Relaxed structures: La2Ir4AsP3

In La2Ir4AsP3, one As atom in 4 was replaced by Si or Ge. All runs used one cell of 40 atoms, in which the atoms and the lattice relaxed.

La2Ir4AsP3 (P-4m2), relaxed in HSE06:
{"group": "P-4m2", "cell": {"a": 4.192, "c": 9.731}, "sites": [["As", "1c", 0.5, 0.5, 0.5], ["Ir", "1a", 0, 0, 0], ["Ir", "1b", 0.5, 0.5, 0], ["Ir", "2g", 0, 0.5, 0.618], ["La", "2g", 0, 0.5, 0.2538], ["P", "1d", 0, 0, 0.5], ["P", "2g", 0, 0.5, 0.8627]]}

Si substituting for As in La2Ir4AsP3 (P-4m2), 1 in 4, relaxed in r2SCAN:
{"group": "I-4m2", "cell": {"a": 8.416, "c": 19.547}, "sites": [["As", "2d", 0, 0.5, 0.75], ["As", "4e", 0, 0, 0.2491], ["Ir", "2a", 0, 0, 0], ["Ir", "2b", 0, 0, 0.5], ["Ir", "4f", 0, 0.5, 0.5006], ["Ir", "8g", 0.2497, 0.2497, 0], ["Ir", "8i", 0, 0.2491, 0.6907], ["Ir", "8i", 0, 0.2549, 0.1901], ["La", "8i", 0, 0.2497, 0.373], ["La", "8i", 0, 0.2507, 0.8724], ["P", "8h", 0.2465, 0.2535, 0.25], ["P", "8i", 0, 0.2495, 0.5688], ["P", "8i", 0, 0.2507, 0.0681], ["Si", "2c", 0, 0.5, 0.25]]}

Si substituting for As in La2Ir4AsP3 (P-4m2), 1 in 4, relaxed in PBEsol:
{"group": "I-4m2", "cell": {"a": 8.34, "c": 19.471}, "sites": [["As", "2d", 0, 0.5, 0.75], ["As", "4e", 0, 0, 0.249], ["Ir", "2a", 0, 0, 0], ["Ir", "2b", 0, 0, 0.5], ["Ir", "4f", 0, 0.5, 0.5006], ["Ir", "8g", 0.2498, 0.2498, 0], ["Ir", "8i", 0, 0.2492, 0.6897], ["Ir", "8i", 0, 0.2547, 0.1893], ["La", "8i", 0, 0.2497, 0.3729], ["La", "8i", 0, 0.2507, 0.8725], ["P", "8h", 0.2469, 0.2531, 0.25], ["P", "8i", 0, 0.2494, 0.5687], ["P", "8i", 0, 0.2508, 0.0681], ["Si", "2c", 0, 0.5, 0.25]]}

Si substituting for As in La2Ir4AsP3 (P-4m2), 1 in 4, relaxed in HSE06:
{"group": "I-4m2", "cell": {"a": 8.364, "c": 19.474}, "sites": [["As", "2d", 0, 0.5, 0.75], ["As", "4e", 0, 0, 0.2493], ["Ir", "2a", 0, 0, 0], ["Ir", "2b", 0, 0, 0.5], ["Ir", "4f", 0, 0.5, 0.5005], ["Ir", "8g", 0.2499, 0.2499, 0], ["Ir", "8i", 0, 0.2493, 0.6912], ["Ir", "8i", 0, 0.2541, 0.1905], ["La", "8i", 0, 0.2498, 0.3726], ["La", "8i", 0, 0.2507, 0.8723], ["P", "8h", 0.2469, 0.2531, 0.25], ["P", "8i", 0, 0.2496, 0.5689], ["P", "8i", 0, 0.251, 0.0683], ["Si", "2c", 0, 0.5, 0.25]]}

Ge substituting for As in La2Ir4AsP3 (P-4m2), 1 in 4, relaxed in r2SCAN:
{"group": "I-4m2", "cell": {"a": 8.428, "c": 19.562}, "sites": [["As", "2d", 0, 0.5, 0.75], ["As", "4e", 0, 0, 0.2497], ["Ge", "2c", 0, 0.5, 0.25], ["Ir", "2a", 0, 0, 0], ["Ir", "2b", 0, 0, 0.5], ["Ir", "4f", 0, 0.5, 0.5003], ["Ir", "8g", 0.25, 0.25, 0.5], ["Ir", "8i", 0, 0.2494, 0.6905], ["Ir", "8i", 0, 0.2501, 0.1889], ["La", "8i", 0, 0.2498, 0.3731], ["La", "8i", 0, 0.251, 0.8727], ["P", "8h", 0.2475, 0.2525, 0.25], ["P", "8i", 0, 0.2494, 0.5687], ["P", "8i", 0, 0.2502, 0.068]]}

Ge substituting for As in La2Ir4AsP3 (P-4m2), 1 in 4, relaxed in PBEsol:
{"group": "I-4m2", "cell": {"a": 8.349, "c": 19.498}, "sites": [["As", "2d", 0, 0.5, 0.75], ["As", "4e", 0, 0, 0.2497], ["Ge", "2c", 0, 0.5, 0.25], ["Ir", "2a", 0, 0, 0], ["Ir", "2b", 0, 0, 0.5], ["Ir", "4f", 0, 0.5, 0.5003], ["Ir", "8g", 0.2499, 0.2499, 0.5], ["Ir", "8i", 0, 0.2495, 0.6895], ["Ir", "8i", 0, 0.2499, 0.188], ["La", "8i", 0, 0.2499, 0.3731], ["La", "8i", 0, 0.251, 0.8727], ["P", "8h", 0.2478, 0.2522, 0.25], ["P", "8i", 0, 0.2495, 0.5686], ["P", "8i", 0, 0.2503, 0.0678]]}

Ge substituting for As in La2Ir4AsP3 (P-4m2), 1 in 4, relaxed in HSE06:
{"group": "I-4m2", "cell": {"a": 8.376, "c": 19.489}, "sites": [["As", "2d", 0, 0.5, 0.75], ["As", "4e", 0, 0, 0.2499], ["Ge", "2c", 0, 0.5, 0.25], ["Ir", "2a", 0, 0, 0], ["Ir", "2b", 0, 0, 0.5], ["Ir", "4f", 0, 0.5, 0.5003], ["Ir", "8g", 0.25, 0.25, 0.5], ["Ir", "8i", 0, 0.2495, 0.1894], ["Ir", "8i", 0, 0.2496, 0.691], ["La", "8i", 0, 0.2497, 0.3729], ["La", "8i", 0, 0.2512, 0.8725], ["P", "8h", 0.2478, 0.2522, 0.25], ["P", "8i", 0, 0.2496, 0.5688], ["P", "8i", 0, 0.2504, 0.0682]]}
